Relaxed structures: Zr2CN

One point defect at a time was put into Zr2CN: N vacancy; Zr vacancy (next to 2 C and 4 N); C interstitial. The perfect cell has 32 atoms. Its lattice was held, and the atoms relaxed.

A neutral Zr vacancy (next to 2 C and 4 N) in Zr2CN (P4/mmm), 32-atom cell, relaxed in r2SCAN (our DFT code):
{"group": "I4/mmm", "cell": {"a": 9.3, "c": 9.291}, "sites": [["C", "4d", 0, 0.5, 0.25], ["C", "4e", 0, 0, 0.2623], ["C", "8f", 0.25, 0.25, 0.25], ["N", "8i", 0, 0.2638, 0], ["N", "8j", 0, 0.2513, 0.5], ["Zr", "2b", 0, 0, 0.5], ["Zr", "4c", 0, 0.5, 0], ["Zr", "8h", 0.2439, 0.2439, 0], ["Zr", "16n", 0, 0.2471, 0.2477]]}

A neutral Zr vacancy (next to 2 C and 4 N) in Zr2CN (P4/mmm), 32-atom cell, relaxed in PBEsol (Quantum ESPRESSO):
{"group": "I4/mmm", "cell": {"a": 9.222, "c": 9.216}, "sites": [["C", "4d", 0, 0.5, 0.25], ["C", "4e", 0, 0, 0.2611], ["C", "8f", 0.25, 0.25, 0.25], ["N", "8i", 0, 0.2626, 0], ["N", "8j", 0, 0.2512, 0.5], ["Zr", "2b", 0, 0, 0.5], ["Zr", "4c", 0, 0.5, 0], ["Zr", "8h", 0.2446, 0.2446, 0], ["Zr", "16n", 0, 0.2474, 0.2476]]}

A neutral C interstitial in Zr2CN (P4/mmm), 32-atom cell, relaxed in r2SCAN (our DFT code):
{"group": "Fmm2", "cell": {"a": 13.152, "b": 13.152, "c": 9.291}, "sites": [["C", "4a", 0, 0, 0.5539], ["C", "8d", 0.1054, 0, 0.6223], ["C", "8d", 0.1285, 0, 0.1223], ["C", "16e", 0.1283, 0.2449, 0.1248], ["N", "8c", 0, 0.1266, 0.875], ["N", "8c", 0, 0.1376, 0.3622], ["N", "16e", 0.2489, 0.1233, 0.373], ["Zr", "8c", 0, 0.121, 0.1182], ["Zr", "8c", 0, 0.1462, 0.6383], ["Zr", "8d", 0.117, 0, 0.3713], ["Zr", "8d", 0.1288, 0, 0.8743], ["Zr", "16e", 0.1265, 0.2464, 0.3746], ["Zr", "16e", 0.2487, 0.1255, 0.6222]]}

A neutral C interstitial in Zr2CN (P4/mmm), 32-atom cell, relaxed in PBEsol (Quantum ESPRESSO):
{"group": "Fmm2", "cell": {"a": 13.043, "b": 13.043, "c": 9.216}, "sites": [["C", "4a", 0, 0, 0.5527], ["C", "8d", 0.105, 0, 0.621], ["C", "8d", 0.1284, 0, 0.1222], ["C", "16e", 0.1284, 0.2445, 0.1252], ["N", "8c", 0, 0.1265, 0.875], ["N", "8c", 0, 0.1366, 0.3638], ["N", "16e", 0.2492, 0.1232, 0.3728], ["Zr", "8c", 0, 0.121, 0.1189], ["Zr", "8c", 0, 0.1469, 0.6379], ["Zr", "8d", 0.1186, 0, 0.3702], ["Zr", "8d", 0.1282, 0, 0.8744], ["Zr", "16e", 0.1267, 0.2467, 0.375], ["Zr", "16e", 0.2482, 0.1252, 0.6222]]}
